Computed properties of NbMoRuPt (Ama2)

The starting structure is that of Mo3Pt (Pm-3n), with 1/3 of the Mo replaced by Nb and 1/3 of the Mo replaced by Ru in one ordered arrangement.

We optimised the atoms and lattice with plane-wave r2SCAN in our DFT code, keeping the symmetry. For comparison we relaxed it with the hybrid HSE06 (our DFT code), PBEsol (our DFT code) and the hybrid HSEsol+SOC (our DFT code).

Computing times, on virtual CPUs of a shared AMD EPYC server
Method | k-points | One run
r2SCAN (our DFT code) | 8×8×8 | 98 s on 1 CPU
r2SCAN (VASP) | 8×8×8 | not given
PBEsol (our DFT code) | 8×8×8 | 73 s on 1 CPU
r2SCAN+SOC (our DFT code) | 8×8×8 | 2.5 min on 2 CPUs
HSE06 (our DFT code) | 7×7×7 | 54 s on 8 CPUs
HSEsol+SOC (our DFT code) | 7×7×7 | 4.5 min on 16 CPUs
One run is the wall time to compute the 8-atom cell from scratch, at fixed geometry with those k-points, plus any analysis of its bands, orbitals and charges, which differs between methods.

HSE06 tends to make a metal's bands too wide and its moments too large, so a GGA is often nearer to measurement. HSEsol+SOC tends to make a metal's bands too wide and its moments too large, so a GGA is often nearer to measurement. HSEsol is HSE06's screened hybrid on PBEsol in place of PBE. The density of states is a broadened average over interpolated bands, and can be 20% or more from the value at the Fermi level itself.

The crystal is orthorhombic (Ama2). Its primitive cell in extended XYZ format, in Å:
8
Lattice="5.0169 0 0 0 3.5272 3.5176 0 -3.5272 3.5176" pbc="T T T"
Nb 0 0 3.583
Nb 2.508 0 3.583
Mo 3.763 2.665 4.358
Mo 1.254 -2.665 4.358
Ru 3.763 0.902 6.117
Ru 1.254 -0.902 6.117
Pt 3.763 1.754 1.771
Pt 1.254 -1.754 1.771

Formation energy (eV/atom): r2SCAN gives −0.208, HSE06 gives −0.223, PBEsol gives −0.193
Volume per atom (Å³): r2SCAN gives 15.56, HSE06 gives 15.34, PBEsol gives 15.29, HSEsol+SOC gives 15.04
Density of states at E_F (states/eV per atom): r2SCAN gives 0.90, HSE06 gives 0.74, PBEsol gives 0.93, HSEsol+SOC gives 0.69
Highest phonon at Γ (cm⁻¹): PBEsol gives 340

It has no band gap in r2SCAN, and the states at the Fermi level are mainly Mo d, Nb d and Ru d. It has none in HSE06 or HSEsol+SOC either.

At 0 K, PBEsol finds it unstable against strain.